Relaxed structures: ZrSiTe

A uniaxial stress strained ZrSiTe along [110]. Positive strain is tensile. The atoms and the rest of the lattice relaxed, so that the only stress is the imposed one.

ZrSiTe (P4/nmm), relaxed in PBE+D3(BJ) (GPAW):
{"group": "P4/nmm", "origin": 2, "cell": {"a": 3.692, "c": 9.046}, "sites": [["Si", "2b", 0.25, 0.75, 0.5], ["Te", "2c", 0.25, 0.25, 0.8688], ["Zr", "2c", 0.25, 0.25, 0.2677]]}

ZrSiTe (P4/nmm), relaxed in LDA (CP2K):
{"group": "P4/nmm", "origin": 2, "cell": {"a": 3.679, "c": 9.152}, "sites": [["Si", "2b", 0.25, 0.75, 0.5], ["Te", "2c", 0.25, 0.25, 0.8641], ["Zr", "2c", 0.25, 0.25, 0.2715]]}

ZrSiTe (P4/nmm), -1% uniaxial strain along [110], relaxed in PBE+D3(BJ) (GPAW):
{"group": "Cmme", "cell": {"a": 5.169, "b": 5.214, "c": 9.116}, "sites": [["Si", "4b", 0.25, 0, 0.5], ["Te", "4g", 0, 0.25, 0.8684], ["Zr", "4g", 0, 0.25, 0.269]]}

ZrSiTe (P4/nmm), -1% uniaxial strain along [110], relaxed in r2SCAN+rVV10 (VASP) (doubtful: it relaxed to a cell whose proportions differ from the given one's by over 8%):
{"group": "Cmme", "cell": {"a": 5.163, "b": 5.223, "c": 9.96}, "sites": [["Si", "4b", 0.25, 0, 0.5], ["Te", "4g", 0, 0.25, 0.8501], ["Zr", "4g", 0, 0.25, 0.286]]}

ZrSiTe (P4/nmm), -2% uniaxial strain along [110], relaxed in PBE+D3(BJ) (GPAW):
{"group": "Cmme", "cell": {"a": 5.116, "b": 5.207, "c": 9.188}, "sites": [["Si", "4b", 0.25, 0, 0.5], ["Te", "4g", 0, 0.25, 0.8682], ["Zr", "4g", 0, 0.25, 0.2702]]}

ZrSiTe (P4/nmm), -2% uniaxial strain along [110], relaxed in r2SCAN+rVV10 (VASP) (doubtful: it relaxed to a cell whose proportions differ from the given one's by over 8%):
{"group": "Cmme", "cell": {"a": 5.11, "b": 5.229, "c": 10.023}, "sites": [["Si", "4b", 0.25, 0, 0.5], ["Te", "4g", 0, 0.25, 0.8498], ["Zr", "4g", 0, 0.25, 0.287]]}

ZrSiTe (P4/nmm), -3% uniaxial strain along [110], relaxed in PBE+D3(BJ) (GPAW):
{"group": "Cmme", "cell": {"a": 5.064, "b": 5.202, "c": 9.264}, "sites": [["Si", "4b", 0.25, 0, 0.5], ["Te", "4g", 0, 0.25, 0.8679], ["Zr", "4g", 0, 0.25, 0.2715]]}

ZrSiTe (P4/nmm), -3% uniaxial strain along [110], relaxed in r2SCAN+rVV10 (VASP) (doubtful: it relaxed to a cell whose proportions differ from the given one's by over 8%):
{"group": "Cmme", "cell": {"a": 5.058, "b": 5.233, "c": 10.092}, "sites": [["Si", "4b", 0.25, 0, 0.5], ["Te", "4g", 0, 0.25, 0.8493], ["Zr", "4g", 0, 0.25, 0.2882]]}

ZrSiTe (P4/nmm), -3% uniaxial strain along [110], relaxed in LDA (CP2K):
{"group": "Cmme", "cell": {"a": 5.047, "b": 5.19, "c": 9.397}, "sites": [["Si", "4b", 0.25, 0, 0.5], ["Te", "4g", 0, 0.25, 0.8625], ["Zr", "4g", 0, 0.25, 0.2759]]}

ZrSiTe (P4/nmm), -3% uniaxial strain along [110], other dimensions held, relaxed in PBE+D3(BJ) (GPAW):
{"group": "Cmme", "cell": {"a": 5.064, "b": 5.221, "c": 9.045}, "sites": [["Si", "4b", 0.25, 0, 0.5], ["Te", "4g", 0, 0.25, 0.8707], ["Zr", "4g", 0, 0.25, 0.2679]]}

ZrSiTe (P4/nmm), -3% uniaxial strain along [110], other dimensions held, relaxed in r2SCAN+rVV10 (VASP) (doubtful: it relaxed to a cell whose proportions differ from the given one's by over 8%):
{"group": "Cmme", "cell": {"a": 5.058, "b": 5.215, "c": 9.904}, "sites": [["Si", "4b", 0.25, 0, 0.5], ["Te", "4g", 0, 0.25, 0.8539], ["Zr", "4g", 0, 0.25, 0.2847]]}
